Crystal record: YSbS (P4/nmm)

YSbS was modelled from YAsS (Pnma) by replacing As by Sb.

How was it computed?
PBEsol: plane-wave DFT (our DFT code), gave the structure
PET-OMAD-S: machine-learned potential, relaxed for itself
r2SCAN: meta-GGA DFT (VASP), relaxed for itself

Computing times, on virtual CPUs of a shared AMD EPYC server
Method | k-points | One run
PBEsol (our DFT code) | 2×9×8 | 56 s on 1 CPU
r2SCAN (VASP) | 2×9×8 | not given
TASK (VASP) | 2×9×8 | not given
HSE06 (VASP) | 2×8×8 | not given
PET-OMAD-S | n/a | under 1 s on 1 CPU
One run is the wall time to compute the 12-atom cell from scratch, at fixed geometry with those k-points, plus any analysis of its bands, orbitals and charges, which differs between methods. HSE06 (VASP) takes its exact exchange from every second k-point along each axis.

The formation energy's elemental references include the S8 molecule. The density of states is a broadened average over interpolated bands, and can be 20% or more from the value at the Fermi level itself.

Where are the atoms?
The crystal is tetragonal (P4/nmm). Its 12-atom cell in POSCAR format:
YSbS
1.0
17.0208 0 0
0 4.0297 0
0 0 4.0297
S Sb Y
4 4 4
Direct
0.3137 0.25 0.25
0.6863 0.75 0.75
0.1863 0.75 0.75
0.8137 0.25 0.25
0 0.25 0.75
0 0.75 0.25
0.5 0.75 0.25
0.5 0.25 0.75
0.154 0.25 0.25
0.846 0.75 0.75
0.346 0.75 0.75
0.654 0.25 0.25

What is known of its stability?
At 0 K, PBEsol finds no imaginary vibration at the zone centre, though r2SCAN finds it unstable against strain.

What does the calculation predict?
Formation energy (eV/atom): PBEsol gives −1.478, PET-OMAD-S gives −1.472, r2SCAN gives −1.622
Volume per atom (Å³): PBEsol gives 23.03, PET-OMAD-S gives 23.01, r2SCAN gives 23.91
Bulk modulus (GPa): PBEsol gives 81, PET-OMAD-S gives 77
Density of states within 0.4 eV of E_F (states/eV per atom): PBEsol gives 0.10, r2SCAN gives 0.08
Shear modulus (GPa): PBEsol gives 46, PET-OMAD-S gives 42

It has no band gap in PBEsol, and the states at the Fermi level are mainly Sb p and Y d.